Relaxed structures: La2Ti2O7

Biaxial strain was applied to La2Ti2O7 in the (001) plane. Positive strain is tensile. The atoms and the rest of the lattice relaxed, so that the only stress is the imposed one.

La2Ti2O7 (Cmc21), relaxed in rev-vdW-DF2 (CP2K):
{"group": "Cmc2_1", "cell": {"a": 3.924, "b": 25.569, "c": 5.602}, "sites": [["La", "4a", 0, 0.2989, 0.3416], ["La", "4a", 0, 0.4477, 0.7574], ["O", "4a", 0, 0.0111, 0.0174], ["O", "4a", 0, 0.0922, 0.4378], ["O", "4a", 0, 0.1181, 0.9447], ["O", "4a", 0, 0.2029, 0.5663], ["O", "4a", 0, 0.22, 0.0851], ["O", "4a", 0, 0.3463, 0.7583], ["O", "4a", 0, 0.45, 0.2277], ["Ti", "4a", 0, 0.0612, 0.7584], ["Ti", "4a", 0, 0.1637, 0.301]]}

La2Ti2O7 (Cmc21), -0.75% biaxial strain in the (001) plane, relaxed in PBE (VASP):
{"group": "Cmc2_1", "cell": {"a": 3.873, "b": 25.642, "c": 5.733}, "sites": [["La", "4a", 0, 0.2979, 0.3527], ["La", "4a", 0, 0.4498, 0.7706], ["O", "4a", 0, 0.014, 0.0127], ["O", "4a", 0, 0.0915, 0.4349], ["O", "4a", 0, 0.1212, 0.9303], ["O", "4a", 0, 0.2015, 0.567], ["O", "4a", 0, 0.2205, 0.0943], ["O", "4a", 0, 0.3478, 0.7506], ["O", "4a", 0, 0.45, 0.2165], ["Ti", "4a", 0, 0.0635, 0.7609], ["Ti", "4a", 0, 0.1633, 0.3051]]}

La2Ti2O7 (Cmc21), -0.75% biaxial strain in the (001) plane, relaxed in rev-vdW-DF2 (CP2K):
{"group": "Cmc2_1", "cell": {"a": 3.894, "b": 25.384, "c": 5.655}, "sites": [["La", "4a", 0, 0.2996, 0.3455], ["La", "4a", 0, 0.4483, 0.7604], ["O", "4a", 0, 0.0117, 0.0127], ["O", "4a", 0, 0.0921, 0.4372], ["O", "4a", 0, 0.1197, 0.9402], ["O", "4a", 0, 0.2029, 0.5678], ["O", "4a", 0, 0.2206, 0.0891], ["O", "4a", 0, 0.3466, 0.7572], ["O", "4a", 0, 0.4496, 0.2239], ["Ti", "4a", 0, 0.0623, 0.7579], ["Ti", "4a", 0, 0.1643, 0.3036]]}

La2Ti2O7 (Cmc21), -1.5% biaxial strain in the (001) plane, relaxed in PBE (VASP):
{"group": "Cmc2_1", "cell": {"a": 3.844, "b": 25.448, "c": 5.801}, "sites": [["La", "4a", 0, 0.2985, 0.3565], ["La", "4a", 0, 0.4505, 0.7746], ["O", "4a", 0, 0.0148, 0.0096], ["O", "4a", 0, 0.0914, 0.4353], ["O", "4a", 0, 0.123, 0.9239], ["O", "4a", 0, 0.2017, 0.567], ["O", "4a", 0, 0.221, 0.0987], ["O", "4a", 0, 0.3485, 0.7486], ["O", "4a", 0, 0.4496, 0.2133], ["Ti", "4a", 0, 0.0646, 0.7604], ["Ti", "4a", 0, 0.1638, 0.3077]]}

La2Ti2O7 (Cmc21), -1.5% biaxial strain in the (001) plane, relaxed in rev-vdW-DF2 (CP2K):
{"group": "Cmc2_1", "cell": {"a": 3.865, "b": 25.192, "c": 5.703}, "sites": [["La", "4a", 0, 0.3001, 0.1516], ["La", "4a", 0, 0.4487, 0.738], ["O", "4a", 0, 0.012, 0.4908], ["O", "4a", 0, 0.0922, 0.0628], ["O", "4a", 0, 0.1205, 0.5614], ["O", "4a", 0, 0.2029, 0.9313], ["O", "4a", 0, 0.221, 0.4082], ["O", "4a", 0, 0.3469, 0.7439], ["O", "4a", 0, 0.4492, 0.2791], ["Ti", "4a", 0, 0.063, 0.7429], ["Ti", "4a", 0, 0.1647, 0.1943]]}

La2Ti2O7 (Cmc21), -2.25% biaxial strain in the (001) plane, relaxed in PBE (VASP):
{"group": "Cmc2_1", "cell": {"a": 3.815, "b": 25.254, "c": 5.874}, "sites": [["La", "4a", 0, 0.2987, 0.1403], ["La", "4a", 0, 0.4512, 0.721], ["O", "4a", 0, 0.0158, 0.4926], ["O", "4a", 0, 0.0913, 0.0635], ["O", "4a", 0, 0.1249, 0.5826], ["O", "4a", 0, 0.2019, 0.9342], ["O", "4a", 0, 0.2214, 0.3973], ["O", "4a", 0, 0.3493, 0.7539], ["O", "4a", 0, 0.4493, 0.2892], ["Ti", "4a", 0, 0.0656, 0.7397], ["Ti", "4a", 0, 0.1642, 0.1902]]}

La2Ti2O7 (Cmc21), -2.25% biaxial strain in the (001) plane, relaxed in rev-vdW-DF2 (CP2K):
{"group": "Cmc2_1", "cell": {"a": 3.835, "b": 25.0, "c": 5.766}, "sites": [["La", "4a", 0, 0.3005, 0.3506], ["La", "4a", 0, 0.4494, 0.7673], ["O", "4a", 0, 0.0128, 0.0085], ["O", "4a", 0, 0.0922, 0.4386], ["O", "4a", 0, 0.1221, 0.9339], ["O", "4a", 0, 0.2028, 0.5675], ["O", "4a", 0, 0.2215, 0.0944], ["O", "4a", 0, 0.3477, 0.7516], ["O", "4a", 0, 0.4485, 0.2186], ["Ti", "4a", 0, 0.064, 0.7581], ["Ti", "4a", 0, 0.165, 0.3064]]}

La2Ti2O7 (Cmc21), -2.25% biaxial strain in the (001) plane, other dimensions held, relaxed in PBE (VASP):
{"group": "Cmc2_1", "cell": {"a": 3.815, "b": 25.254, "c": 5.671}, "sites": [["La", "4a", 0, 0.2993, 0.1525], ["La", "4a", 0, 0.4493, 0.7353], ["O", "4a", 0, 0.0127, 0.4851], ["O", "4a", 0, 0.0919, 0.0626], ["O", "4a", 0, 0.1213, 0.5641], ["O", "4a", 0, 0.2023, 0.9315], ["O", "4a", 0, 0.2214, 0.4085], ["O", "4a", 0, 0.3477, 0.7482], ["O", "4a", 0, 0.4495, 0.2789], ["Ti", "4a", 0, 0.0633, 0.7407], ["Ti", "4a", 0, 0.1642, 0.1969]]}

La2Ti2O7 (Cmc21), -2.25% biaxial strain in the (001) plane, other dimensions held, relaxed in rev-vdW-DF2 (CP2K):
{"group": "Cmc2_1", "cell": {"a": 3.835, "b": 25.0, "c": 5.603}, "sites": [["La", "4a", 0, 0.3012, 0.34], ["La", "4a", 0, 0.4477, 0.7553], ["O", "4a", 0, 0.0104, 0.0158], ["O", "4a", 0, 0.0929, 0.4406], ["O", "4a", 0, 0.1198, 0.9454], ["O", "4a", 0, 0.204, 0.5676], ["O", "4a", 0, 0.2215, 0.0846], ["O", "4a", 0, 0.3464, 0.7584], ["O", "4a", 0, 0.4489, 0.2302], ["Ti", "4a", 0, 0.0621, 0.7562], ["Ti", "4a", 0, 0.1654, 0.3013]]}
